Crystal record: In2SnSe (Amm2)

This crystal was derived from In2SnSe (I-42d) by rearranging the Se and Sn atoms into a pattern of space group Amm2.

r2SCAN: meta-GGA DFT (VASP), gave the structure
PBEsol: plane-wave DFT (GPAW), relaxed for itself
MACE-MPA-0: machine-learned potential, relaxed for itself

Computing times, on virtual CPUs of a shared Intel Xeon server
Method | k-points | One run
r2SCAN (VASP) | 4×4×3 | not given
r2SCAN (GPAW) | 4×4×3 | 8.6 min on 8 CPUs
PBEsol (GPAW) | 4×4×3 | 2.9 min on 8 CPUs
HSE06 (VASP) | 4×4×4 | not given
MACE-MPA-0 | n/a | under 1 s on 1 CPU
One run is the wall time to compute the 16-atom cell from scratch, at fixed geometry with those k-points, plus any analysis of its bands, orbitals and charges, which differs between methods. HSE06 (VASP) takes its exact exchange from every second k-point along each axis.

The density of states is a broadened average over interpolated bands, and can be 20% or more from the value at the Fermi level itself.

Orthorhombic, Amm2 (No. 38), with a = 8.945 Å, b = 8.952 Å, c = 13.494 Å
Se 4d (0, 0.271, 0.2327), 4c (0.261, 0, 0.5074)
Sn 4e (1/2, 0.268, 0.2575), 4c (0.228, 0, 0.0012)
In 2a (0, 0, 0.3707), 2b (1/2, 0, 0.8969), 8f (0.257, 0.250, 0.1249), 2a (0, 0, 0.8572), 2b (1/2, 0, 0.3781)

Formation energy (eV/atom): r2SCAN gives −0.250, PBEsol gives −0.132, MACE-MPA-0 gives −0.193
Volume per atom (Å³): r2SCAN gives 33.77, PBEsol gives 32.61, MACE-MPA-0 gives 34.80
Bulk modulus (GPa): MACE-MPA-0 gives 29
Density of states within 0.4 eV of E_F (states/eV per atom): r2SCAN gives 0.28, PBEsol gives 0.27

It has no band gap in r2SCAN. It has none in HSE06 either. With 6×6×5 k-points in place of 4×4×3, r2SCAN gives a density of states within 0.4 eV of E_F of 0.32 states/eV per atom.

At 0 K, MACE-MPA-0 finds no imaginary vibration in a supercell of 64 atoms. In r2SCAN another ordering, of space group Fdd2, lies 57 meV/atom lower.